Crystal record: Cd2ScPd2 (C2/m)

Cd2ScPd2 was modelled from Mg2ScPd2 (C2/m) by replacing Mg by Cd.

Our DFT code relaxed the cell in r2SCAN, with our DFT code's soft PAW datasets, plane waves to 500 eV, Gaussian smearing of 0.1 eV. A copy was also relaxed with the hybrid HSE06 (our DFT code), PBEsol (our DFT code) and the hybrid HSE12 (our DFT code).

Computing times, on virtual CPUs of a shared AMD EPYC server
Method | k-points | One run
r2SCAN (our DFT code) | 9×9×7 | 69 s on 1 CPU
r2SCAN (VASP) | 9×9×7 | not given
PBEsol (our DFT code) | 9×9×7 | 45 s on 1 CPU
r2SCAN+SOC (our DFT code) | 9×9×7 | 91 s on 2 CPUs
HSE06 (our DFT code) | 7×7×6 | 46 s on 4 CPUs
HSE12 (our DFT code) | 7×7×6 | 48 s on 4 CPUs
One run is the wall time to compute the 5-atom cell from scratch, at fixed geometry with those k-points, plus any analysis of its bands, orbitals and charges, which differs between methods.

HSE06 tends to make a metal's bands too wide and its moments too large, so a GGA is often nearer to measurement. HSE12 tends to make a metal's bands too wide and its moments too large, so a GGA is often nearer to measurement. HSE12 is a refit of the screened hybrid HSE06, with more exact exchange. The density of states is a broadened average over interpolated bands, and can be 20% or more from the value at the Fermi level itself.

The crystal is monoclinic (C2/m). Its primitive cell in POSCAR format:
Cd2ScPd2
1.0
-1.7543 -2.3521 -3.4815
-1.7543 2.3521 -3.4815
5.3982 0 -0.1175
Cd Sc Pd
2 1 2
Direct
0.2135 0.2135 0.6273
0.7865 0.7865 0.3727
0 0 0
0.396 0.396 0.1996
0.604 0.604 0.8004

At 0 K, r2SCAN finds no imaginary vibration at the zone centre, though PBEsol finds it unstable against strain. The machine-learned potential MACE-MPA-0 relaxes the crystal into a higher symmetry, or very nearly so.

Method | Formation energy (eV/atom) | Volume per atom (Å³) | Density of states at E_F (states/eV per atom) | Highest phonon at Γ (cm⁻¹)
r2SCAN | −0.584 | 17.88 | 0.45 | 217
HSE06 | −0.686 | 18.07 | 0.35 | 215
PBEsol | −0.564 | 17.40 | 0.46 | 223
HSE12 | n/a | 18.02 | 0.32 | 217

It has no band gap in r2SCAN. It has none in HSE06 or HSE12 either.